Relaxed structures: CoNiCu5

In CoNiCu5, every Co atom was replaced by Mn, Mo, Rh or Ir. Each began in the structure of CoNiCu5, and the atoms and the lattice relaxed within its symmetry.

CoNiCu5 (Cm), spin-polarized, relaxed in r2SCAN:
{"group": "Cm", "cell": {"a": 8.365, "b": 2.486, "c": 7.613, "beta": 95.95}, "sites": [["Co", "2a", 0.2864, 0, 0.1436], ["Cu", "2a", 0.0003, 0, 0.9965], ["Cu", "2a", 0.0712, 0.5, 0.2848], ["Cu", "2a", 0.1411, 0, 0.5736], ["Cu", "2a", 0.2157, 0.5, 0.8553], ["Cu", "2a", 0.3569, 0.5, 0.4324], ["Ni", "2a", 0.4284, 0, 0.7139]]}

MnNiCu5 (Cm), spin-polarized, not the ground state, relaxed in r2SCAN:
{"group": "Cm", "cell": {"a": 8.479, "b": 2.642, "c": 7.356, "beta": 93.41}, "sites": [["Cu", "2a", 0.0056, 0, 0.9924], ["Cu", "2a", 0.0658, 0.5, 0.2899], ["Cu", "2a", 0.1388, 0, 0.5715], ["Cu", "2a", 0.2183, 0.5, 0.8461], ["Cu", "2a", 0.3541, 0.5, 0.4412], ["Mn", "2a", 0.2863, 0, 0.1426], ["Ni", "2a", 0.431, 0, 0.7163]]}

MoNiCu5 (Cm), relaxed in r2SCAN:
{"group": "Cm", "cell": {"a": 8.521, "b": 2.511, "c": 7.87, "beta": 96.19}, "sites": [["Cu", "2a", 0.0042, 0, 0.9862], ["Cu", "2a", 0.0671, 0.5, 0.295], ["Cu", "2a", 0.1398, 0, 0.5748], ["Cu", "2a", 0.2179, 0.5, 0.8441], ["Cu", "2a", 0.3552, 0.5, 0.4435], ["Mo", "2a", 0.2859, 0, 0.1433], ["Ni", "2a", 0.4299, 0, 0.713]]}

RhNiCu5 (Cm), spin-polarized, relaxed in r2SCAN:
{"group": "Cm", "cell": {"a": 8.464, "b": 2.554, "c": 7.608, "beta": 95.13}, "sites": [["Cu", "2a", 0.0017, 0, 0.9898], ["Cu", "2a", 0.0693, 0.5, 0.2919], ["Cu", "2a", 0.1408, 0, 0.5745], ["Cu", "2a", 0.2165, 0.5, 0.8482], ["Cu", "2a", 0.3564, 0.5, 0.4391], ["Ni", "2a", 0.4296, 0, 0.7127], ["Rh", "2a", 0.2857, 0, 0.1438]]}

MoNiCu5 (Cm), held on the lattice of CoNiCu5, relaxed in PBEsol:
{"group": "Cm", "cell": {"a": 8.292, "b": 2.47, "c": 7.573, "beta": 96.3}, "sites": [["Cu", "2a", 0.0047, 0, 0.9878], ["Cu", "2a", 0.0668, 0.5, 0.2948], ["Cu", "2a", 0.1398, 0, 0.5729], ["Cu", "2a", 0.2173, 0.5, 0.8431], ["Cu", "2a", 0.3551, 0.5, 0.4439], ["Mo", "2a", 0.2859, 0, 0.1431], ["Ni", "2a", 0.4304, 0, 0.7144]]}

MoNiCu5 (Cm), held on the lattice of CoNiCu5, relaxed in r2SCAN:
{"group": "Cm", "cell": {"a": 8.363, "b": 2.486, "c": 7.615, "beta": 95.95}, "sites": [["Cu", "2a", 0.0053, 0, 0.9873], ["Cu", "2a", 0.0661, 0.5, 0.2951], ["Cu", "2a", 0.1395, 0, 0.5729], ["Cu", "2a", 0.2176, 0.5, 0.8424], ["Cu", "2a", 0.3549, 0.5, 0.4448], ["Mo", "2a", 0.2859, 0, 0.1431], ["Ni", "2a", 0.4306, 0, 0.7145]]}
